Relaxed structures: Zn3Al2Sn3N8

In Zn3Al2Sn3N8, one Al atom in 4 (site 2 of 2) was replaced by Sc, Ga or Ge. All runs used one cell of 32 atoms, in which the atoms and the lattice relaxed.

Zn3Al2Sn3N8 (P-4), relaxed in r2SCAN:
{"group": "P-4", "cell": {"a": 4.667, "c": 9.306}, "sites": [["Al", "1a", 0, 0, 0], ["Al", "1b", 0, 0, 0.5], ["N", "4h", 0.2325, 0.7592, 0.3836], ["N", "4h", 0.2338, 0.7622, 0.8809], ["Sn", "1c", 0.5, 0.5, 0], ["Sn", "2g", 0, 0.5, 0.7372], ["Zn", "1d", 0.5, 0.5, 0.5], ["Zn", "2g", 0, 0.5, 0.2609]]}

Zn3Al2Sn3N8 (P-4), relaxed in PBEsol:
{"group": "P-4", "cell": {"a": 4.661, "c": 9.298}, "sites": [["Al", "1a", 0, 0, 0], ["Al", "1b", 0, 0, 0.5], ["N", "4h", 0.2324, 0.7567, 0.3837], ["N", "4h", 0.235, 0.7634, 0.8801], ["Sn", "1c", 0.5, 0.5, 0], ["Sn", "2g", 0, 0.5, 0.7368], ["Zn", "1d", 0.5, 0.5, 0.5], ["Zn", "2g", 0, 0.5, 0.2603]]}

Zn3Al2Sn3N8 (P-4), relaxed in r2SCAN+D3(BJ)-ATM:
{"group": "P-4", "cell": {"a": 4.656, "c": 9.283}, "sites": [["Al", "1a", 0, 0, 0], ["Al", "1b", 0, 0, 0.5], ["N", "4h", 0.2323, 0.7588, 0.3836], ["N", "4h", 0.2338, 0.7625, 0.8808], ["Sn", "1c", 0.5, 0.5, 0], ["Sn", "2g", 0, 0.5, 0.7371], ["Zn", "1d", 0.5, 0.5, 0.5], ["Zn", "2g", 0, 0.5, 0.2607]]}

Sc substituting for Al (site 2 of 2) in Zn3Al2Sn3N8 (P-4), 1 in 4, relaxed in r2SCAN:
{"group": "I-4", "cell": {"a": 6.627, "c": 18.838}, "sites": [["Al", "2b", 0, 0, 0.5], ["Al", "4e", 0, 0, 0.247], ["N", "8g", 0.0001, 0.232, 0.3066], ["N", "8g", 0.0028, 0.2543, 0.0647], ["N", "8g", 0.0036, 0.2386, 0.8103], ["N", "8g", 0.0047, 0.2359, 0.5585], ["Sc", "2a", 0, 0, 0], ["Sn", "2c", 0, 0.5, 0.25], ["Sn", "2d", 0, 0.5, 0.75], ["Sn", "8g", 0.243, 0.2449, 0.3789], ["Zn", "4f", 0, 0.5, 0.0003], ["Zn", "8g", 0.2473, 0.2483, 0.6217]]}

Sc substituting for Al (site 2 of 2) in Zn3Al2Sn3N8 (P-4), 1 in 4, relaxed in PBEsol:
{"group": "I-4", "cell": {"a": 6.615, "c": 18.813}, "sites": [["Al", "2b", 0, 0, 0.5], ["Al", "4e", 0, 0, 0.247], ["N", "8g", 0.0013, 0.768, 0.3071], ["N", "8g", 0.0024, 0.2386, 0.8107], ["N", "8g", 0.0039, 0.2544, 0.0642], ["N", "8g", 0.0061, 0.2372, 0.5584], ["Sc", "2a", 0, 0, 0], ["Sn", "2c", 0, 0.5, 0.25], ["Sn", "2d", 0, 0.5, 0.75], ["Sn", "8g", 0.2431, 0.245, 0.3792], ["Zn", "4f", 0, 0.5, 0.0002], ["Zn", "8g", 0.2476, 0.2485, 0.6218]]}

Ga substituting for Al (site 2 of 2) in Zn3Al2Sn3N8 (P-4), 1 in 4, relaxed in r2SCAN:
{"group": "I-4", "cell": {"a": 6.612, "c": 18.648}, "sites": [["Al", "2b", 0, 0, 0.5], ["Al", "4e", 0, 0, 0.2493], ["Ga", "2a", 0, 0, 0], ["N", "8g", 0.002, 0.2349, 0.3088], ["N", "8g", 0.0022, 0.2365, 0.8098], ["N", "8g", 0.0039, 0.2364, 0.5583], ["N", "8g", 0.0052, 0.243, 0.06], ["Sn", "2c", 0, 0.5, 0.25], ["Sn", "2d", 0, 0.5, 0.75], ["Sn", "8g", 0.2487, 0.2491, 0.3809], ["Zn", "4f", 0, 0.5, 0.5003], ["Zn", "8g", 0.2483, 0.2494, 0.6203]]}

Ga substituting for Al (site 2 of 2) in Zn3Al2Sn3N8 (P-4), 1 in 4, relaxed in PBEsol:
{"group": "I-4", "cell": {"a": 6.603, "c": 18.628}, "sites": [["Al", "2b", 0, 0, 0.5], ["Al", "4e", 0, 0, 0.2493], ["Ga", "2a", 0, 0, 0], ["N", "8g", 0.0008, 0.2349, 0.3093], ["N", "8g", 0.001, 0.2364, 0.8102], ["N", "8g", 0.0051, 0.2376, 0.5582], ["N", "8g", 0.0065, 0.2438, 0.0598], ["Sn", "2c", 0, 0.5, 0.25], ["Sn", "2d", 0, 0.5, 0.75], ["Sn", "8g", 0.2488, 0.2492, 0.3811], ["Zn", "4f", 0, 0.5, 0.5003], ["Zn", "8g", 0.2483, 0.2494, 0.6205]]}

Ge substituting for Al (site 2 of 2) in Zn3Al2Sn3N8 (P-4), 1 in 4, relaxed in r2SCAN:
{"group": "I-4", "cell": {"a": 6.617, "c": 18.686}, "sites": [["Al", "2b", 0, 0, 0.5], ["Al", "4e", 0, 0, 0.2502], ["Ge", "2a", 0, 0, 0], ["N", "8g", 0.0002, 0.2354, 0.3102], ["N", "8g", 0.0006, 0.2342, 0.8098], ["N", "8g", 0.0037, 0.2369, 0.5576], ["N", "8g", 0.0037, 0.2349, 0.0575], ["Sn", "2c", 0, 0.5, 0.25], ["Sn", "2d", 0, 0.5, 0.75], ["Sn", "8g", 0.2473, 0.7497, 0.6198], ["Zn", "4f", 0, 0.5, 0.5018], ["Zn", "8g", 0.2474, 0.2505, 0.6205]]}

Ge substituting for Al (site 2 of 2) in Zn3Al2Sn3N8 (P-4), 1 in 4, relaxed in PBEsol:
{"group": "I-4", "cell": {"a": 6.606, "c": 18.671}, "sites": [["Al", "2b", 0, 0, 0.5], ["Al", "4e", 0, 0, 0.2502], ["Ge", "2a", 0, 0, 0], ["N", "8g", 0.0006, 0.7658, 0.8102], ["N", "8g", 0.0011, 0.7645, 0.3106], ["N", "8g", 0.0049, 0.2362, 0.0575], ["N", "8g", 0.005, 0.2379, 0.5576], ["Sn", "2c", 0, 0.5, 0.25], ["Sn", "2d", 0, 0.5, 0.75], ["Sn", "8g", 0.2473, 0.7497, 0.6197], ["Zn", "4f", 0, 0.5, 0.5018], ["Zn", "8g", 0.2474, 0.2506, 0.6207]]}

Ge substituting for Al (site 2 of 2) in Zn3Al2Sn3N8 (P-4), 1 in 4, relaxed in r2SCAN+D3(BJ)-ATM:
{"group": "I-4", "cell": {"a": 6.6, "c": 18.642}, "sites": [["Al", "2b", 0, 0, 0.5], ["Al", "4e", 0, 0, 0.2502], ["Ge", "2a", 0, 0, 0], ["N", "8g", 0, 0.2353, 0.3103], ["N", "8g", 0.0005, 0.2341, 0.8099], ["N", "8g", 0.004, 0.235, 0.0575], ["N", "8g", 0.004, 0.237, 0.5576], ["Sn", "2c", 0, 0.5, 0.25], ["Sn", "2d", 0, 0.5, 0.75], ["Sn", "8g", 0.2473, 0.7498, 0.6198], ["Zn", "4f", 0, 0.5, 0.5017], ["Zn", "8g", 0.2474, 0.2505, 0.6206]]}
